Relaxed structures: Cs2S3

In Cs2S3, every Cs atom was replaced by K or Rb. Each began in the structure of Cs2S3, and the atoms and the lattice relaxed within its symmetry.

K2S3 (Cmc21), relaxed in PBE (VASP):
{"group": "Cmc2_1", "cell": {"a": 7.341, "b": 10.229, "c": 7.586}, "sites": [["K", "4a", 0, 0.106, 0.4626], ["K", "4a", 0, 0.4174, 0.6936], ["S", "4a", 0, 0.1994, 0.0041], ["S", "8b", 0.23, 0.1567, 0.8496]]}

Rb2S3 (Cmc21), held on the lattice of Cs2S3, relaxed in PBE (VASP):
{"group": "Cmc2_1", "cell": {"a": 7.829, "b": 11.196, "c": 8.411}, "sites": [["Rb", "4a", 0, 0.1073, 0.4609], ["Rb", "4a", 0, 0.4055, 0.7024], ["S", "4a", 0, 0.1896, 0.9894], ["S", "8b", 0.219, 0.1524, 0.8534]]}
